Ni7CoIn4 (P-6m2)

This crystal was built from Ni7CuIn4 (P-6m2; itself made from Ni2In by substitution) by replacing Cu by Co.

How was it computed?
We optimised the atoms and lattice with plane-wave r2SCAN in VASP, keeping the symmetry. For comparison we relaxed it with PBEsol (VASP) and the machine-learned potential MACE-MPA-0.

Computing times, on virtual CPUs of a shared Intel Xeon server
Method | k-points | One run
r2SCAN (VASP) | 9×9×3 | 9.2 min on 16 CPUs
PBEsol (VASP) | 9×9×3 | 3 min on 8 CPUs
MACE-MPA-0 | n/a | under 1 s on 1 CPU
One run is the wall time to compute the 12-atom cell from scratch, at fixed geometry with those k-points, plus any analysis of its bands, orbitals and charges, which differs between methods.

A machine-learned potential finds that this structure, once disturbed, distorts and gains at least 43 meV per atom. r2SCAN tends to overstate a metal's moments. The density of states is a broadened average over interpolated bands, and can be 20% or more from the value at the Fermi level itself. The spins were started parallel, and another order may lie lower.

Where are the atoms?
The crystal is hexagonal, P-6m2 (No. 187), with a = 4.281 Å, c = 10.403 Å. Its sites are Ni 2g (0, 0, 0.1244), 2g (0, 0, 0.3749), 2h (1/3, 2/3, 0.2482), 1f (2/3, 1/3, 1/2); Co 1e (2/3, 1/3, 0); In 2i (2/3, 1/3, 0.2534), 1c (1/3, 2/3, 0), 1d (1/3, 2/3, 1/2).

What does the calculation predict?
Method | Formation energy (eV/atom) | Spin moment per atom (μB) | Volume per atom (Å³) | Density of states within 0.4 eV of E_F (states/eV per atom)
r2SCAN | 0.042 | 0.16 | 13.76 | 0.79
PBEsol | 0.003 | 0.06 | 13.44 | 0.96
MACE-MPA-0 | 0.032 | n/a | 14.13 | n/a

It has no band gap in r2SCAN, and the states at the Fermi level are mainly Ni d.

What is known of its stability?
At 0 K, MACE-MPA-0 finds it unstable, with imaginary vibration at the zone centre (down to 71i cm⁻¹). In r2SCAN it is unstable against its elements.